Relaxed structures: Ti4Ru

In Ti4Ru, every Ru atom was replaced by Fe, Cu or Ir. Each began in the structure of Ti4Ru, and the atoms and the lattice relaxed within its symmetry.

Ti4Ru (I4/m), relaxed in SOGGA (VASP):
{"group": "I4/m", "cell": {"a": 7.122, "c": 3.044}, "sites": [["Ru", "2a", 0, 0, 0], ["Ti", "8h", 0.0898, 0.7165, 0.5]]}

Ti4Ru (I4/m), relaxed in r2SCAN+rVV10 (our DFT code):
{"group": "I4/m", "cell": {"a": 7.184, "c": 3.078}, "sites": [["Ru", "2a", 0, 0, 0], ["Ti", "8h", 0.0891, 0.7182, 0.5]]}

Ti4Ru (I4/m), relaxed in vdW-DF-cx (SIESTA):
{"group": "I4/m", "cell": {"a": 7.159, "c": 3.065}, "sites": [["Ru", "2a", 0, 0, 0], ["Ti", "8h", 0.0896, 0.7164, 0.5]]}

Ti4Fe (I4/m), relaxed in SOGGA (VASP):
{"group": "I4/m", "cell": {"a": 7.049, "c": 2.967}, "sites": [["Fe", "2a", 0, 0, 0], ["Ti", "8h", 0.0868, 0.7229, 0.5]]}

Ti4Fe (I4/m), relaxed in vdW-DF-cx (SIESTA):
{"group": "I4/m", "cell": {"a": 7.091, "c": 2.985}, "sites": [["Fe", "2a", 0, 0, 0], ["Ti", "8h", 0.0867, 0.7227, 0.5]]}

Ti4Cu (I4/m), unstable to distortion according to a learned potential, relaxed in PBEsol (our DFT code):
{"group": "I4/m", "cell": {"a": 7.233, "c": 2.965}, "sites": [["Cu", "2a", 0, 0, 0], ["Ti", "8h", 0.0866, 0.7109, 0.5]]}

Ti4Cu (I4/m), unstable to distortion according to a learned potential, relaxed in SOGGA (VASP):
{"group": "I4/m", "cell": {"a": 7.218, "c": 2.961}, "sites": [["Cu", "2a", 0, 0, 0], ["Ti", "8h", 0.0867, 0.711, 0.5]]}

Ti4Cu (I4/m), unstable to distortion according to a learned potential, relaxed in r2SCAN+rVV10 (our DFT code):
{"group": "I4/m", "cell": {"a": 7.274, "c": 2.996}, "sites": [["Cu", "2a", 0, 0, 0], ["Ti", "8h", 0.0861, 0.7123, 0.5]]}

Ti4Cu (I4/m), unstable to distortion according to a learned potential, relaxed in HSE06 (our DFT code):
{"group": "I4/m", "cell": {"a": 7.344, "c": 2.981}, "sites": [["Cu", "2a", 0, 0, 0], ["Ti", "8h", 0.084, 0.7117, 0.5]]}

Ti4Cu (I4/m), unstable to distortion according to a learned potential, relaxed in vdW-DF-cx (SIESTA):
{"group": "I4/m", "cell": {"a": 7.235, "c": 2.984}, "sites": [["Cu", "2a", 0, 0, 0], ["Ti", "8h", 0.0871, 0.7107, 0.5]]}

Ti4Ir (I4/m), relaxed in SOGGA (VASP):
{"group": "I4/m", "cell": {"a": 7.124, "c": 3.038}, "sites": [["Ir", "2a", 0, 0, 0], ["Ti", "8h", 0.0934, 0.7106, 0.5]]}

Ti4Ir (I4/m), relaxed in TM (VASP):
{"group": "I4/m", "cell": {"a": 7.184, "c": 3.071}, "sites": [["Ir", "2a", 0, 0, 0], ["Ti", "8h", 0.0926, 0.7117, 0.5]]}

Ti4Ir (I4/m), relaxed in r2SCAN+rVV10 (our DFT code):
{"group": "I4/m", "cell": {"a": 7.179, "c": 3.077}, "sites": [["Ir", "2a", 0, 0, 0], ["Ti", "8h", 0.0923, 0.7123, 0.5]]}

Ti4Ir (I4/m), relaxed in HSE06 (our DFT code):
{"group": "I4/m", "cell": {"a": 7.201, "c": 3.074}, "sites": [["Ir", "2a", 0, 0, 0], ["Ti", "8h", 0.0917, 0.7145, 0.5]]}

Ti4Ir (I4/m), relaxed in vdW-DF-cx (SIESTA):
{"group": "I4/m", "cell": {"a": 7.156, "c": 3.064}, "sites": [["Ir", "2a", 0, 0, 0], ["Ti", "8h", 0.0933, 0.7106, 0.5]]}
